Relaxed structures: Mg2ZrTiS6

One point defect at a time was put into Mg2ZrTiS6: Mg vacancy (site 2 of 2); Mg-on-Zr antisite. The perfect cell has 40 atoms. Its lattice was held, and the atoms relaxed.

A neutral Mg vacancy (site 2 of 2) in Mg2ZrTiS6 (R3), 40-atom cell, relaxed in PBE:
{"group": "R3", "cell": {"a": 12.712, "c": 17.469}, "sites": [["Mg", "3a", 0, 0, 0.6487], ["Mg", "9b", 0.1659, 0.8287, 0.9837], ["Mg", "9b", 0.1665, 0.8331, 0.6839], ["S", "9b", 0.0001, 0.3223, 0.5838], ["S", "9b", 0.0003, 0.8196, 0.5831], ["S", "9b", 0.0129, 0.8401, 0.244], ["S", "9b", 0.0146, 0.6772, 0.0839], ["S", "9b", 0.0152, 0.1772, 0.0845], ["S", "9b", 0.1546, 0.0032, 0.752], ["S", "9b", 0.1643, 0.4841, 0.0867], ["S", "9b", 0.1664, 0.1533, 0.9157], ["Ti", "3a", 0, 0, 0.8427], ["Ti", "9b", 0.1617, 0.3344, 0.1728], ["Zr", "3a", 0, 0, 0.1655], ["Zr", "9b", 0.0036, 0.5001, 0.1566]]}

A neutral Mg-on-Zr antisite in Mg2ZrTiS6 (R3), 40-atom cell, relaxed in PBE:
{"group": "R3", "cell": {"a": 12.712, "c": 17.469}, "sites": [["Mg", "3a", 0, 0, 0.1519], ["Mg", "3a", 0, 0, 0.343], ["Mg", "3a", 0, 0, 0.6492], ["Mg", "9b", 0, 0.5004, 0.65], ["Mg", "9b", 0.1648, 0.334, 0.6844], ["S", "9b", 0.0007, 0.8207, 0.5831], ["S", "9b", 0.0111, 0.8438, 0.2482], ["S", "9b", 0.0137, 0.6765, 0.0849], ["S", "9b", 0.0142, 0.3451, 0.2491], ["S", "9b", 0.0167, 0.1831, 0.0842], ["S", "9b", 0.1549, 0.0039, 0.7523], ["S", "9b", 0.1665, 0.1521, 0.9162], ["S", "9b", 0.1673, 0.4877, 0.0864], ["Ti", "3a", 0, 0, 0.8421], ["Ti", "9b", 0.0084, 0.5053, 0.8407], ["Zr", "9b", 0.003, 0.5, 0.1584]]}
